Relaxed structures: HgZn3S2Se2

In HgZn3S2Se2, a fraction x of the Zn atoms was replaced by Mg. Every composition used one cell of 16 atoms with 6 of these sites, and the atoms and the lattice relaxed.

HgZn3S2Se2 (P1), relaxed in PBE (VASP):
16
Lattice="-6.6853 2.0206 -0.0175 -0.0002 8.0818 0 1.1976 -4.0409 -6.9316" pbc="T T T"
Zn -5.421 2.021 -6.874
Zn -5.421 6.062 -6.874
S -3.08 -2.021 -6.493
S -3.08 2.02 -6.493
Zn -2.431 -0.001 -5.328
Zn -2.431 4.04 -5.328
S -0.11 0.001 -4.96
S -0.111 4.042 -4.96
Hg 0.557 -2.019 -3.508
Hg 0.557 2.022 -3.508
Se -3.497 0 -3.038
Se -3.497 4.041 -3.038
Zn -3.083 2.02 -1.636
Zn -3.083 6.061 -1.636
Se -0.645 2.021 -1.15
Se -0.645 6.062 -1.15

HgMg3S2Se2 (P1), relaxed in PBE (VASP):
16
Lattice="-6.9202 2.0985 0.0121 0 8.3941 0 1.2708 -4.1971 -7.1064" pbc="T T T"
Mg -5.563 2.098 -7.014
Mg -5.563 6.296 -7.014
S -3.123 -2.098 -6.626
S -3.123 2.099 -6.626
Mg -2.479 0 -5.423
Mg -2.479 4.197 -5.423
S -0.052 0 -5.014
S -0.052 4.197 -5.014
Hg 0.574 -2.099 -3.606
Hg 0.574 2.098 -3.606
Se -3.687 0 -3.117
Se -3.687 4.197 -3.117
Mg -3.203 2.099 -1.691
Mg -3.203 6.296 -1.691
Se -0.652 2.099 -1.223
Se -0.652 6.296 -1.223
